Computed properties of ZrPtS2Se2 (P-3m1)

This crystal was derived from SnPtS2Se2 (P-3m1; itself made from PtSe2 by substitution) by replacing Sn by Zr.

Method
We optimised the atoms and lattice with plane-wave PBE+D3(BJ) in VASP, keeping the symmetry. We then ran LAK (VASP) on the result.

Computing times, on virtual CPUs of a shared server
Method | k-points | One run
PBE+D3(BJ) (VASP) | 12×12×4 | 4 min on 1 CPU
LAK (VASP) | 12×12×4 | 16 min on 1 CPU
One run is the wall time to compute the 6-atom cell from scratch, at fixed geometry with those k-points, plus any analysis of its bands, orbitals and charges, which differs between methods.

The density of states is a broadened average over interpolated bands, and can be 20% or more from the value at the Fermi level itself. Spin-orbit coupling is left out of the properties listed below, though the crystal holds Pt. The formation energy's elemental references include the S8 molecule.

Properties
Method | Band gap (eV) | Formation energy (eV/atom) | Volume per atom (Å³) | Density of states at E_F (states/eV per atom)
PBE+D3(BJ) | 0.00 | −0.887 | 20.59 | 0.12
LAK | 0.18 | n/a | n/a | n/a

It has no band gap in PBE+D3(BJ), and the states at the Fermi level are mainly Zr d and Se p.

Stability
At 0 K, local-orbital rev-vdW-DF2 in the program CP2K finds no imaginary vibration at the zone centre.

Structure
{"space_group": "P-3m1 (No. 164)", "abc_angstrom": [3.634, 3.634, 10.805], "angles": [90, 90, 120], "sites": [["S", "2d", 0.3333, 0.6667, 0.109], ["Se", "2d", 0.6667, 0.3333, 0.3474], ["Zr", "1b", 0, 0, 0.5], ["Pt", "1a", 0, 0, 0]]}